Relaxed structures: Sc2CuGeO5

In Sc2CuGeO5, every Sc atom was replaced by Al, Ga or In. Each began in the structure of Sc2CuGeO5, and the atoms and the lattice relaxed within its symmetry.

Al2CuGeO5 (P3m1), unstable to distortion according to a learned potential, relaxed in rev-vdW-DF2 (VASP):
{"group": "P3m1", "cell": {"a": 2.954, "c": 12.37}, "sites": [["Al", "1b", "1/3", "2/3", 0.329], ["Al", "1b", "1/3", "2/3", 0.6612], ["Cu", "1a", 0, 0, 0.1225], ["Ge", "1c", "2/3", "1/3", 0.8976], ["O", "1a", 0, 0, 0.3836], ["O", "1a", 0, 0, 0.7683], ["O", "1b", "1/3", "2/3", 0.0038], ["O", "1c", "2/3", "1/3", 0.2244], ["O", "1c", "2/3", "1/3", 0.6095]]}

Ga2CuGeO5 (P3m1), unstable to distortion according to a learned potential, relaxed in rev-vdW-DF2 (VASP):
{"group": "P3m1", "cell": {"a": 3.064, "c": 12.198}, "sites": [["Cu", "1a", 0, 0, 0.1202], ["Ga", "1b", "1/3", "2/3", 0.3279], ["Ga", "1b", "1/3", "2/3", 0.6628], ["Ge", "1c", "2/3", "1/3", 0.9004], ["O", "1a", 0, 0, 0.3884], ["O", "1a", 0, 0, 0.7787], ["O", "1b", "1/3", "2/3", 0.9995], ["O", "1c", "2/3", "1/3", 0.2155], ["O", "1c", "2/3", "1/3", 0.6065]]}

In2CuGeO5 (P3m1), held on the lattice of Sc2CuGeO5, relaxed in r2SCAN+rVV10 (VASP):
{"group": "P3m1", "cell": {"a": 3.207, "c": 11.985}, "sites": [["Cu", "1a", 0, 0, 0.1151], ["Ge", "1c", "2/3", "1/3", 0.9092], ["In", "1b", "1/3", "2/3", 0.3243], ["In", "1b", "1/3", "2/3", 0.6662], ["O", "1a", 0, 0, 0.3981], ["O", "1a", 0, 0, 0.793], ["O", "1b", "1/3", "2/3", 0.9965], ["O", "1c", "2/3", "1/3", 0.2006], ["O", "1c", "2/3", "1/3", 0.597]]}

In2CuGeO5 (P3m1), held on the lattice of Sc2CuGeO5, relaxed in rev-vdW-DF2 (VASP):
{"group": "P3m1", "cell": {"a": 3.218, "c": 12.125}, "sites": [["Cu", "1a", 0, 0, 0.1154], ["Ge", "1c", "2/3", "1/3", 0.9087], ["In", "1b", "1/3", "2/3", 0.3245], ["In", "1b", "1/3", "2/3", 0.6663], ["O", "1a", 0, 0, 0.3987], ["O", "1a", 0, 0, 0.7922], ["O", "1b", "1/3", "2/3", 0.9989], ["O", "1c", "2/3", "1/3", 0.2], ["O", "1c", "2/3", "1/3", 0.5954]]}
